Relaxed structures: Sn3Ge6Si

In Sn3Ge6Si, one Sn atom in 9 (site 1 of 3) was replaced by Al, Sb or Pb. All runs used one cell of 30 atoms, in which the atoms and the lattice relaxed.

Al substituting for Sn (site 1 of 3) in Sn3Ge6Si (Cm), 1 in 9, relaxed in r2SCAN:
30
Lattice="-6.8982 -6.2443 -0.0004 -6.8982 6.2443 -0.0004 5.0164 0 -8.9315" pbc="T T T"
Ge -1.965 -2.077 -8.804
Ge 4.933 0 -8.793
Ge -1.965 2.077 -8.804
Ge -1.229 -4.158 -7.607
Ge -1.267 0 -7.581
Ge -1.229 4.158 -7.607
Si 1.146 0 -7.292
Si -5.726 -1.993 -7.247
Si -5.726 1.993 -7.247
Sn -5.048 -4.137 -5.954
Al -5.052 0 -5.96
Sn -5.048 4.137 -5.954
Ge -2.456 -4.163 -5.469
Ge -2.598 0 -5.507
Ge -2.456 4.163 -5.469
Sn -1.889 -2.045 -4.023
Sn -8.725 0 -3.999
Sn -1.889 2.045 -4.023
Ge -6.123 0 -3.715
Ge -6.206 -4.16 -3.595
Ge -6.206 4.16 -3.595
Sn -5.646 -2.047 -2.158
Sn -5.646 2.047 -2.158
Sn -12.518 0 -2.136
Ge -3.055 -2.089 -1.643
Ge -9.925 0 -1.638
Ge -3.055 2.089 -1.643
Ge -2.522 0 -0.373
Ge -9.423 -2.082 -0.345
Ge -9.423 2.082 -0.345

Al substituting for Sn (site 1 of 3) in Sn3Ge6Si (Cm), 1 in 9, relaxed in PBEsol:
30
Lattice="-6.887 -6.2331 0.0004 -6.887 6.2331 0.0004 5.0093 0 -8.9146" pbc="T T T"
Ge -1.963 -2.072 -8.783
Ge 4.924 0 -8.773
Ge -1.963 2.072 -8.783
Ge -1.225 -4.149 -7.595
Ge -1.26 0 -7.565
Ge -1.225 4.149 -7.595
Si 1.147 0 -7.279
Si -5.717 -1.99 -7.233
Si -5.717 1.99 -7.233
Al -5.043 0 -5.957
Sn -5.038 -4.13 -5.946
Sn -5.038 4.13 -5.946
Ge -2.451 -4.156 -5.457
Ge -2.596 0 -5.498
Ge -2.451 4.156 -5.457
Sn -1.886 -2.04 -4.013
Sn -8.709 0 -3.986
Sn -1.886 2.04 -4.013
Ge -6.107 0 -3.712
Ge -6.194 -4.152 -3.588
Ge -6.194 4.152 -3.588
Sn -5.639 -2.041 -2.149
Sn -12.497 0 -2.126
Sn -5.639 2.041 -2.149
Ge -3.05 -2.086 -1.639
Ge -9.908 0 -1.631
Ge -3.05 2.086 -1.639
Ge -2.518 0 -0.373
Ge -9.41 -2.079 -0.342
Ge -9.41 2.079 -0.342

Al substituting for Sn (site 1 of 3) in Sn3Ge6Si (Cm), 1 in 9, relaxed in HSE06:
30
Lattice="-6.9022 -6.2473 -0.0002 -6.9022 6.2473 -0.0002 5.0196 0 -8.9361" pbc="T T T"
Ge -1.963 -2.078 -8.81
Ge 4.939 0 -8.8
Ge -1.963 2.078 -8.81
Ge -1.228 -4.159 -7.611
Ge -1.264 0 -7.584
Ge -1.228 4.159 -7.611
Si 1.152 0 -7.291
Si -5.726 -1.997 -7.248
Si -5.726 1.997 -7.248
Sn -5.051 -4.14 -5.956
Al -5.056 0 -5.966
Sn -5.051 4.14 -5.956
Ge -2.458 -4.165 -5.47
Ge -2.597 0 -5.507
Ge -2.458 4.165 -5.47
Sn -1.89 -2.047 -4.023
Sn -8.733 0 -3.999
Sn -1.89 2.047 -4.023
Ge -6.129 0 -3.715
Ge -6.211 -4.162 -3.598
Ge -6.211 4.162 -3.598
Sn -5.651 -2.048 -2.16
Sn -5.651 2.048 -2.16
Sn -12.527 0 -2.139
Ge -3.059 -2.09 -1.646
Ge -9.934 0 -1.641
Ge -3.059 2.09 -1.646
Ge -2.524 0 -0.374
Ge -9.43 -2.083 -0.346
Ge -9.43 2.083 -0.346

Sb substituting for Sn (site 1 of 3) in Sn3Ge6Si (Cm), 1 in 9, relaxed in r2SCAN:
30
Lattice="-6.9384 -6.3167 -0.0089 -6.9384 6.3167 -0.0089 5.0347 0 -8.9689" pbc="T T T"
Ge -1.975 -2.107 -8.849
Ge 4.946 0 -8.846
Ge -1.975 2.107 -8.849
Ge -1.278 -4.227 -7.663
Ge -1.272 0 -7.678
Ge -1.278 4.227 -7.663
Si -5.795 -2.12 -7.363
Si -5.795 2.12 -7.363
Si 1.141 0 -7.336
Sn -5.081 -4.215 -5.98
Sb -5.081 0 -5.984
Sn -5.081 4.215 -5.98
Ge -2.48 -4.208 -5.507
Ge -2.432 0 -5.485
Ge -2.48 4.208 -5.507
Sn -8.857 0 -4.057
Sn -1.907 -2.126 -4.013
Sn -1.907 2.126 -4.013
Ge -6.253 -4.222 -3.62
Ge -6.276 0 -3.579
Ge -6.253 4.222 -3.62
Sn -5.654 -2.127 -2.166
Sn -12.598 0 -2.17
Sn -5.654 2.127 -2.166
Ge -10 0 -1.658
Ge -3.07 -2.108 -1.626
Ge -3.07 2.108 -1.626
Ge -9.452 -2.092 -0.393
Ge -2.535 0 -0.375
Ge -9.452 2.092 -0.393

Sb substituting for Sn (site 1 of 3) in Sn3Ge6Si (Cm), 1 in 9, relaxed in PBEsol:
30
Lattice="-6.9267 -6.3008 -0.0081 -6.9267 6.3008 -0.0081 5.0271 0 -8.953" pbc="T T T"
Ge -1.968 -2.103 -8.831
Ge 4.936 0 -8.829
Ge -1.968 2.103 -8.831
Ge -1.272 -4.217 -7.651
Ge -1.268 0 -7.665
Ge -1.272 4.217 -7.651
Si -5.784 -2.114 -7.35
Si 1.138 0 -7.323
Si -5.784 2.114 -7.35
Sn -5.072 -4.204 -5.973
Sb -5.07 0 -5.973
Sn -5.072 4.204 -5.973
Ge -2.476 -4.195 -5.499
Ge -2.428 0 -5.474
Ge -2.476 4.195 -5.499
Sn -1.908 -2.121 -4
Sn -8.845 0 -4.05
Sn -1.908 2.121 -4
Ge -6.243 -4.215 -3.616
Ge -6.265 0 -3.574
Ge -6.243 4.215 -3.616
Sn -5.645 -2.124 -2.162
Sn -12.574 0 -2.161
Sn -5.645 2.124 -2.162
Ge -9.98 0 -1.653
Ge -3.066 -2.104 -1.618
Ge -3.066 2.104 -1.618
Ge -9.433 -2.086 -0.39
Ge -2.532 0 -0.373
Ge -9.433 2.086 -0.39

Sb substituting for Sn (site 1 of 3) in Sn3Ge6Si (Cm), 1 in 9, relaxed in HSE06:
30
Lattice="-6.9416 -6.3168 -0.0095 -6.9416 6.3168 -0.0095 5.0362 0 -8.9697" pbc="T T T"
Ge -1.973 -2.107 -8.853
Ge -1.973 2.107 -8.853
Ge 4.951 0 -8.849
Ge -1.276 -4.227 -7.662
Ge -1.272 0 -7.679
Ge -1.276 4.227 -7.662
Si -5.793 -2.119 -7.358
Si -5.793 2.119 -7.358
Si 1.143 0 -7.333
Sn -5.084 -4.216 -5.98
Sb -5.084 0 -5.985
Sn -5.084 4.216 -5.98
Ge -2.484 -4.208 -5.505
Ge -2.438 0 -5.485
Ge -2.484 4.208 -5.505
Sn -8.862 0 -4.059
Sn -1.911 -2.125 -4.013
Sn -1.911 2.125 -4.013
Ge -6.26 -4.223 -3.622
Ge -6.28 0 -3.584
Ge -6.26 4.223 -3.622
Sn -5.657 -2.127 -2.171
Sn -12.605 0 -2.175
Sn -5.657 2.127 -2.171
Ge -10.008 0 -1.662
Ge -3.075 -2.108 -1.628
Ge -3.075 2.108 -1.628
Ge -9.456 -2.091 -0.394
Ge -2.536 0 -0.376
Ge -9.456 2.091 -0.394

Pb substituting for Sn (site 1 of 3) in Sn3Ge6Si (Cm), 1 in 9, relaxed in r2SCAN:
30
Lattice="-6.9378 -6.2984 -0.0083 -6.9378 6.2984 -0.0083 5.035 0 -8.9709" pbc="T T T"
Ge -1.998 -2.1 -8.845
Ge 4.953 0 -8.844
Ge -1.998 2.1 -8.845
Ge -1.281 -4.195 -7.657
Ge -1.26 0 -7.663
Ge -1.281 4.195 -7.657
Si -5.805 -2.139 -7.371
Si -5.805 2.139 -7.371
Si 1.156 0 -7.342
Sn -5.08 -4.206 -5.985
Pb -5.078 0 -5.986
Sn -5.08 4.206 -5.985
Ge -2.481 -4.2 -5.499
Ge -2.423 0 -5.493
Ge -2.481 4.2 -5.499
Sn -1.882 -2.106 -4.032
Sn -8.844 0 -4.033
Sn -1.882 2.106 -4.032
Ge -6.237 -4.19 -3.614
Ge -6.27 0 -3.568
Ge -6.237 4.19 -3.614
Sn -12.61 0 -2.176
Sn -5.66 -2.102 -2.146
Sn -5.66 2.102 -2.146
Ge -3.063 -2.093 -1.656
Ge -10.023 0 -1.658
Ge -3.063 2.093 -1.656
Ge -9.471 -2.103 -0.397
Ge -2.52 0 -0.378
Ge -9.471 2.103 -0.397

Pb substituting for Sn (site 1 of 3) in Sn3Ge6Si (Cm), 1 in 9, relaxed in PBEsol:
30
Lattice="-6.9265 -6.2907 -0.0084 -6.9265 6.2907 -0.0084 5.0267 0 -8.9538" pbc="T T T"
Ge -1.996 -2.098 -8.824
Ge 4.945 0 -8.824
Ge -1.996 2.098 -8.824
Ge -1.255 0 -7.652
Ge -1.277 -4.191 -7.644
Ge -1.277 4.191 -7.644
Si -5.795 -2.137 -7.359
Si -5.795 2.137 -7.359
Si 1.154 0 -7.33
Sn -5.072 -4.201 -5.978
Pb -5.069 0 -5.978
Sn -5.072 4.201 -5.978
Ge -2.477 -4.196 -5.489
Ge -2.418 0 -5.483
Ge -2.477 4.196 -5.489
Sn -1.881 -2.104 -4.022
Sn -8.833 0 -4.023
Sn -1.881 2.104 -4.022
Ge -6.225 -4.184 -3.609
Ge -6.259 0 -3.563
Ge -6.225 4.184 -3.609
Sn -12.591 0 -2.17
Sn -5.651 -2.1 -2.137
Sn -5.651 2.1 -2.137
Ge -3.057 -2.09 -1.65
Ge -10.007 0 -1.652
Ge -3.057 2.09 -1.65
Ge -9.456 -2.1 -0.398
Ge -2.515 0 -0.378
Ge -9.456 2.1 -0.398

Pb substituting for Sn (site 1 of 3) in Sn3Ge6Si (Cm), 1 in 9, relaxed in HSE06:
30
Lattice="-6.9387 -6.2977 -0.0079 -6.9387 6.2977 -0.0079 5.0361 0 -8.9688" pbc="T T T"
Ge -1.993 -2.1 -8.845
Ge 4.957 0 -8.844
Ge -1.993 2.1 -8.845
Ge -1.278 -4.195 -7.654
Ge -1.258 0 -7.659
Ge -1.278 4.195 -7.654
Si -5.8 -2.135 -7.362
Si -5.8 2.135 -7.362
Si 1.16 0 -7.335
Sn -5.081 -4.205 -5.982
Pb -5.079 0 -5.982
Sn -5.081 4.205 -5.982
Ge -2.483 -4.2 -5.495
Ge -2.429 0 -5.488
Ge -2.483 4.2 -5.495
Sn -1.883 -2.105 -4.03
Sn -8.846 0 -4.032
Sn -1.883 2.105 -4.03
Ge -6.24 -4.191 -3.614
Ge -6.272 0 -3.572
Ge -6.24 4.191 -3.614
Sn -12.612 0 -2.177
Sn -5.662 -2.102 -2.149
Sn -5.662 2.102 -2.149
Ge -3.067 -2.093 -1.658
Ge -10.026 0 -1.659
Ge -3.067 2.093 -1.658
Ge -9.472 -2.103 -0.397
Ge -2.521 0 -0.379
Ge -9.472 2.103 -0.397
